Relaxed structures: Mg6CuGa

Shear strain was applied to Mg6CuGa between [100] and [010]. The strain is the decrease of the right angle between them, in hundredths of a radian. Indices refer to the conventional cell of the ordered crystal (Amm2). On the hexagonal axes of the simpler crystal in which Mg and Cu aren't told apart, [010] is of the type <11-20> and [100] is of the type <0001>. Only the atoms relaxed in the strained cells.

Mg6CuGa (Amm2), relaxed in r2SCAN (VASP):
{"group": "Amm2", "cell": {"a": 4.798, "b": 6.236, "c": 10.351}, "sites": [["Cu", "2b", 0.5, 0, 0.8326], ["Ga", "2b", 0.5, 0, 0.3348], ["Mg", "2a", 0, 0, 0.1682], ["Mg", "2a", 0, 0, 0.6705], ["Mg", "4d", 0, 0.2434, 0.9105], ["Mg", "4e", 0.5, 0.2495, 0.5864]]}

Mg6CuGa (Amm2), relaxed in PBEsol (VASP):
{"group": "Amm2", "cell": {"a": 4.791, "b": 6.246, "c": 10.352}, "sites": [["Cu", "2b", 0.5, 0, 0.8324], ["Ga", "2b", 0.5, 0, 0.3349], ["Mg", "2a", 0, 0, 0.1686], ["Mg", "2a", 0, 0, 0.6707], ["Mg", "4d", 0, 0.243, 0.9104], ["Mg", "4e", 0.5, 0.2497, 0.5863]]}

Mg6CuGa (Amm2), +0.75% shear strain between [100] and [010], relaxed in r2SCAN (VASP):
{"group": "C2", "cell": {"a": 6.239, "b": 10.349, "c": 4.798, "beta": 90.43}, "sites": [["Cu", "2b", 0, 0.1673, 0.5], ["Ga", "2b", 0, 0.6652, 0.5], ["Mg", "2a", 0, 0.3296, 0], ["Mg", "2a", 0, 0.8319, 0], ["Mg", "4c", 0.2434, 0.0895, 0.9996], ["Mg", "4c", 0.2495, 0.4136, 0.5001]]}

Mg6CuGa (Amm2), +0.75% shear strain between [100] and [010], relaxed in PBEsol (VASP):
{"group": "C2", "cell": {"a": 6.246, "b": 10.352, "c": 4.791, "beta": 90.43}, "sites": [["Cu", "2b", 0, 0.1677, 0.5], ["Ga", "2b", 0, 0.6651, 0.5], ["Mg", "2a", 0, 0.3293, 0], ["Mg", "2a", 0, 0.8314, 0], ["Mg", "4c", 0.243, 0.0896, 0.9995], ["Mg", "4c", 0.2497, 0.4137, 0.5001]]}

Mg6CuGa (Amm2), +1.5% shear strain between [100] and [010], relaxed in r2SCAN (VASP):
{"group": "C2", "cell": {"a": 6.239, "b": 10.349, "c": 4.798, "beta": 90.86}, "sites": [["Cu", "2b", 0, 0.1673, 0.5], ["Ga", "2b", 0, 0.6652, 0.5], ["Mg", "2a", 0, 0.3295, 0], ["Mg", "2a", 0, 0.8318, 0], ["Mg", "4c", 0.2434, 0.0895, 0.9993], ["Mg", "4c", 0.2495, 0.4136, 0.5001]]}

Mg6CuGa (Amm2), +1.5% shear strain between [100] and [010], relaxed in PBEsol (VASP):
{"group": "C2", "cell": {"a": 6.246, "b": 10.352, "c": 4.791, "beta": 90.86}, "sites": [["Cu", "2b", 0, 0.1678, 0.5], ["Ga", "2b", 0, 0.6651, 0.5], ["Mg", "2a", 0, 0.3293, 0], ["Mg", "2a", 0, 0.8313, 0], ["Mg", "4c", 0.243, 0.0895, 0.999], ["Mg", "4c", 0.2497, 0.4138, 0.5002]]}

Mg6CuGa (Amm2), +2.25% shear strain between [100] and [010], relaxed in r2SCAN (VASP):
{"group": "C2", "cell": {"a": 6.239, "b": 10.349, "c": 4.798, "beta": 91.29}, "sites": [["Cu", "2b", 0, 0.1673, 0.5], ["Ga", "2b", 0, 0.6653, 0.5], ["Mg", "2a", 0, 0.3294, 0], ["Mg", "2a", 0, 0.8317, 0], ["Mg", "4c", 0.2434, 0.0894, 0.9989], ["Mg", "4c", 0.2495, 0.4137, 0.5002]]}

Mg6CuGa (Amm2), +2.25% shear strain between [100] and [010], relaxed in PBEsol (VASP):
{"group": "C2", "cell": {"a": 6.246, "b": 10.352, "c": 4.791, "beta": 91.29}, "sites": [["Cu", "2b", 0, 0.1679, 0.5], ["Ga", "2b", 0, 0.6652, 0.5], ["Mg", "2a", 0, 0.3292, 0], ["Mg", "2a", 0, 0.8312, 0], ["Mg", "4c", 0.243, 0.0894, 0.9985], ["Mg", "4c", 0.2496, 0.4138, 0.5003]]}
